Monoclinic CsNa7Co2O6 from first principles

The starting structure is that of RbNa7Co2O6 (C2/m), with Rb replaced by Cs.

VASP relaxed the atoms and the lattice in PBE+U, with PBE PAW potentials (O, Na_pv, Co, Cs_sv), a 520 eV cutoff, Gaussian smearing of 0.05 eV, U = 3.32 eV on Co d and 6×6×2 k-points along the computed cell's own vectors. r2SCAN was run once at that geometry, with no U, from the same starting spins. The spins are collinear and spin–orbit coupling is left out, so no moment has an orbital part. An atom's moment is the part within a sphere round it, so the atoms' moments needn't add up to the cell's. In a test, such moments on V to Ni lay typically 0.2 to 0.4 μB from measured ordered moments. In a test, a search of spin orders like the one below ended with antiparallel spins for three in four known antiferromagnets, and with parallel ones for seven in eight ferromagnets.

Computing times, on virtual CPUs of a shared server
Method | k-points | Work | Runs | Total CPU time
PBE+U (VASP) | 6×6×2 | 1 cell of 16 atoms, relaxed | 8 | 3.4 h
r2SCAN (VASP) | 6×6×2 | 1 cell of 16 atoms, fixed geometry | 1 | 43 min
A total includes any relaxation, mostly from another method's geometry, and further runs for band edges, spin states, other properties or references, whose cells and meshes can differ.

The PBE+U formation energy is against the pure elements, each relaxed by the same method but with no U on Co. It includes the fitted corrections of Wang et al. (2021) that the Materials Project uses: −0.687 eV for each O and −1.638 eV for each Co. In a test on known compounds, such values lay typically 0.05 eV per atom from measured enthalpies, and over 0.18 in one case of ten. It doesn't show whether the crystal is stable against other compounds.

The crystal is monoclinic (C2/m). Its 16-atom cell in extended XYZ format, in Å:
16
Lattice="5.492 -2.2254 0.0495 5.492 2.2254 0.0495 -0.1562 0 10.8398" pbc="T T T"
O 4.496 0 8.355
O 3.522 0 1.163
O 7.306 0 9.776
O 3.314 0 4.24
O 6.332 0 2.583
O 7.514 0 6.698
Na 1.56 0 2.413
Na 2.93 0 6.576
Na 8.392 0 1.083
Na 7.898 0 4.362
Na 9.268 0 8.526
Na 2.436 0 9.856
Na 5.492 0 0.05
Co 4.508 0 2.825
Co 6.32 0 8.113
Cs -0.078 0 5.42

Spin moments in μB, in the same order of atoms:
PBE+U: −0.13 0.10 −0.10 0.12 0.13 −0.12 0.00 0.00 0.00 0.00 0.00 0.00 0.00 2.56 −2.56 0.00
r2SCAN: −0.17 0.12 −0.12 0.16 0.17 −0.16 0.00 0.00 0.00 0.00 0.00 0.00 0.00 2.51 −2.51 0.00

Net spin moment of the 16-atom cell: PBE+U gives 0.00 μB, r2SCAN gives 0.00 μB
Formation energy: PBE+U gives −1.485 eV/atom
Volume: PBE+U gives 16.56 Å³ per atom

In PBE+U the state given has antiparallel spins that cancel, and a gap at the computed k-points. Its spins started with sizes of 4 μB on Co. The crystal was first relaxed from a start with parallel spins, and one other pattern of signs was then tried at that geometry. That lay 2 meV per atom of Co below the first state, so it was relaxed in its turn and is the one given. The first had parallel spins, with a net moment of 6.00 μB for this cell. So small a difference leaves the true order open. The relaxation kept the symmetry of the atoms and their starting spins. Any distortions of under 0.02 Å were then averaged out.